Relaxed structures: Mn2SnF6

Films of Mn2SnF6 with (11-20) faces were cut to different thicknesses. Each has the bulk's composition, and bare surfaces. Indices refer to the conventional cell of the ordered crystal (P-31m). The in-plane lattice was held at the bulk's, and all atoms relaxed.

The (11-20) surface of Mn2SnF6 (P-31m), 5.5 Å film, spin-polarized, relaxed in HSE06:
18
Lattice="9.6824 0 0 0 5.0901 0 0 0 17.7285" pbc="T T F"
F 0 4.646 6.516
F 3.278 4.178 6.621
F 6.404 4.178 6.621
Sn 4.841 2.871 7.24
Mn 1.662 5.046 7.546
Mn 8.021 5.046 7.546
F 2.959 1.212 8.5
F 6.723 1.212 8.5
F 0 1.134 8.655
F 4.841 3.956 9.074
F 1.882 3.878 9.228
F 7.801 3.878 9.228
Mn 3.18 0.044 10.183
Mn 6.503 0.044 10.183
Sn 0 2.219 10.488
F 1.563 0.912 11.108
F 8.12 0.912 11.108
F 4.841 0.444 11.212

The (11-20) surface of Mn2SnF6 (P-31m), 5.5 Å film, spin-polarized, relaxed in PBEsol:
18
Lattice="9.5872 0 0 0 5.0441 0 0 0 17.7285" pbc="T T F"
F 0 4.525 6.548
F 3.224 4.104 6.661
F 6.364 4.104 6.661
Sn 4.794 2.781 7.307
Mn 1.638 4.986 7.556
Mn 7.949 4.986 7.556
F 2.945 1.204 8.477
F 6.642 1.204 8.477
F 0 1.138 8.588
F 4.794 3.906 9.14
F 1.849 3.84 9.252
F 7.739 3.84 9.252
Mn 3.156 0.058 10.173
Mn 6.432 0.058 10.173
Sn 0 2.263 10.421
F 1.57 0.94 11.067
F 8.017 0.94 11.067
F 4.794 0.519 11.18

The (11-20) surface of Mn2SnF6 (P-31m), 5.5 Å film, spin-polarized, relaxed in r2SCAN:
18
Lattice="9.6463 0 0 0 5.0148 0 0 0 17.7285" pbc="T T F"
F 0 4.585 6.535
F 3.277 4.138 6.678
F 6.37 4.138 6.678
Sn 4.823 2.784 7.239
Mn 1.65 0.004 7.556
Mn 7.996 0.004 7.556
F 2.971 1.218 8.528
F 6.675 1.218 8.528
F 0 1.172 8.639
F 4.823 3.843 9.09
F 1.852 3.797 9.201
F 7.794 3.797 9.201
Mn 3.173 5.011 10.172
Mn 6.473 5.011 10.172
Sn 0 2.23 10.489
F 1.547 0.877 11.05
F 8.1 0.877 11.05
F 4.823 0.43 11.193

The (11-20) surface of Mn2SnF6 (P-31m), 8.3 Å film, spin-polarized, relaxed in HSE06:
27
Lattice="9.6824 0 0 0 5.0901 0 0 0 20.4961" pbc="T T F"
F 0 4.484 6.446
F 3.302 4.212 6.732
F 6.38 4.212 6.732
Sn 4.841 2.908 7.383
Mn 1.608 0.056 7.478
Mn 8.074 0.056 7.478
F 0 1.27 8.21
F 2.927 1.215 8.585
F 6.756 1.215 8.585
F 1.645 3.996 9.217
F 4.841 4.048 9.249
F 8.038 3.996 9.217
Mn 3.153 0 10.248
Mn 6.529 0 10.248
Sn 0 2.545 10.248
F 4.841 1.042 11.247
F 1.645 1.094 11.279
F 8.038 1.094 11.279
F 2.927 3.875 11.911
F 6.756 3.875 11.911
F 0 3.82 12.286
Mn 1.608 5.034 13.018
Mn 8.074 5.034 13.018
Sn 4.841 2.182 13.113
F 3.302 0.878 13.765
F 6.38 0.878 13.765
F 0 0.606 14.05

The (11-20) surface of Mn2SnF6 (P-31m), 8.3 Å film, spin-polarized, relaxed in PBEsol:
27
Lattice="9.5872 0 0 0 5.0441 0 0 0 20.4961" pbc="T T F"
F 0 4.408 6.5
F 3.246 4.126 6.782
F 6.341 4.126 6.782
Sn 4.794 2.793 7.448
Mn 1.597 0.03 7.506
Mn 7.99 0.03 7.506
F 0 1.237 8.24
F 2.926 1.202 8.583
F 6.662 1.202 8.583
F 1.642 3.946 9.243
F 7.945 3.946 9.243
F 4.794 3.967 9.311
Mn 3.139 0 10.248
Mn 6.448 0 10.248
Sn 0 2.522 10.248
F 4.794 1.077 11.185
F 1.642 1.098 11.253
F 7.945 1.098 11.253
F 2.926 3.842 11.914
F 6.662 3.842 11.914
F 0 3.807 12.256
Sn 4.794 2.251 13.048
Mn 1.597 5.014 12.99
Mn 7.99 5.014 12.99
F 3.246 0.919 13.714
F 6.341 0.919 13.714
F 0 0.636 13.996

The (11-20) surface of Mn2SnF6 (P-31m), 8.3 Å film, spin-polarized, relaxed in r2SCAN:
27
Lattice="9.6463 0 0 0 5.0148 0 0 0 20.4961" pbc="T T F"
F 0 4.4 6.494
F 3.304 4.177 6.81
F 6.342 4.177 6.81
Sn 4.823 2.819 7.408
Mn 1.603 0.092 7.493
Mn 8.043 0.092 7.493
F 0 1.31 8.183
F 2.909 1.26 8.624
F 6.737 1.26 8.624
F 1.626 3.96 9.221
F 8.02 3.96 9.221
F 4.823 3.957 9.268
Mn 3.151 0 10.248
Mn 6.496 0 10.248
Sn 0 2.507 10.248
F 4.823 1.058 11.228
F 1.626 1.055 11.275
F 8.02 1.055 11.275
F 2.909 3.755 11.872
F 6.737 3.755 11.872
F 0 3.705 12.313
Mn 1.603 4.923 13.003
Mn 8.043 4.923 13.003
Sn 4.823 2.196 13.088
F 3.304 0.838 13.686
F 6.342 0.838 13.686
F 0 0.615 14.002

The (11-20) surface of Mn2SnF6 (P-31m), 11.1 Å film, spin-polarized, relaxed in HSE06:
36
Lattice="9.6824 0 0 0 5.0901 0 0 0 23.2636" pbc="T T F"
F 0 4.524 6.441
F 3.287 4.16 6.687
F 6.395 4.16 6.687
Sn 4.841 2.85 7.327
Mn 1.625 5.087 7.474
Mn 8.057 5.087 7.474
F 0 1.205 8.375
F 2.881 1.238 8.492
F 6.802 1.238 8.492
F 4.841 4.002 9.146
F 1.694 3.967 9.232
F 7.989 3.967 9.232
Mn 3.191 0.057 10.186
Mn 6.491 0.057 10.186
Sn 0 2.478 10.244
F 4.841 1.1 10.86
F 1.653 1.076 11.278
F 8.03 1.076 11.278
F 3.188 4.014 11.986
F 6.494 4.014 11.986
F 0 3.99 12.404
Sn 4.841 2.612 13.019
Mn 1.65 5.033 13.078
Mn 8.032 5.033 13.078
F 3.148 1.123 14.032
F 6.535 1.123 14.032
F 0 1.089 14.118
F 1.961 3.852 14.772
F 7.722 3.852 14.772
F 4.841 3.885 14.889
Mn 3.216 0.003 15.79
Mn 6.466 0.003 15.79
Sn 0 2.24 15.937
F 1.554 0.93 16.577
F 8.129 0.93 16.577
F 4.841 0.566 16.823

The (11-20) surface of Mn2SnF6 (P-31m), 11.1 Å film, spin-polarized, relaxed in PBEsol:
36
Lattice="9.5872 0 0 0 5.0441 0 0 0 23.2636" pbc="T T F"
F 0 4.435 6.507
F 3.234 4.116 6.778
F 6.353 4.116 6.778
Sn 4.794 2.782 7.43
Mn 1.598 0.012 7.52
Mn 7.989 0.012 7.52
F 0 1.228 8.333
F 2.874 1.251 8.53
F 6.713 1.251 8.53
F 4.794 3.971 9.248
F 1.641 3.965 9.291
F 7.946 3.965 9.291
Mn 3.161 0.075 10.214
Mn 6.427 0.075 10.214
Sn 0 2.49 10.268
F 4.794 1.124 10.93
F 1.666 1.101 11.314
F 7.921 1.101 11.314
F 3.127 3.943 11.95
F 6.46 3.943 11.95
F 0 3.92 12.333
Sn 4.794 2.554 12.996
Mn 1.633 4.969 13.05
Mn 7.954 4.969 13.05
F 0 1.073 14.015
F 3.152 1.079 13.973
F 6.435 1.079 13.973
F 1.92 3.793 14.734
F 7.667 3.793 14.734
F 4.794 3.816 14.931
Mn 3.195 5.032 15.744
Mn 6.392 5.032 15.744
Sn 0 2.262 15.834
F 1.559 0.928 16.485
F 8.028 0.928 16.485
F 4.794 0.609 16.757

The (11-20) surface of Mn2SnF6 (P-31m), 11.1 Å film, spin-polarized, relaxed in r2SCAN:
36
Lattice="9.6463 0 0 0 5.0148 0 0 0 23.2636" pbc="T T F"
F 0 4.426 6.489
F 3.287 4.133 6.796
F 6.36 4.133 6.796
Sn 4.823 2.772 7.38
Mn 1.609 0.055 7.496
Mn 8.037 0.055 7.496
F 0 1.269 8.31
F 2.859 1.292 8.546
F 6.788 1.292 8.546
F 4.823 3.919 9.196
F 1.634 3.958 9.26
F 8.013 3.958 9.26
Mn 3.177 0.062 10.198
Mn 6.469 0.062 10.198
Sn 0 2.484 10.258
F 4.823 1.103 10.885
F 1.68 1.095 11.312
F 7.966 1.095 11.312
F 3.143 3.92 11.952
F 6.503 3.92 11.952
F 0 3.912 12.379
Sn 4.823 2.531 13.006
Mn 1.646 4.953 13.065
Mn 8 4.953 13.065
F 3.189 1.057 14.003
F 6.457 1.057 14.003
F 0 1.096 14.068
F 1.964 3.722 14.718
F 7.682 3.722 14.718
F 4.823 3.745 14.954
Mn 3.214 4.96 15.767
Mn 6.432 4.96 15.767
Sn 0 2.242 15.884
F 1.536 0.882 16.468
F 8.11 0.882 16.468
F 4.823 0.589 16.775
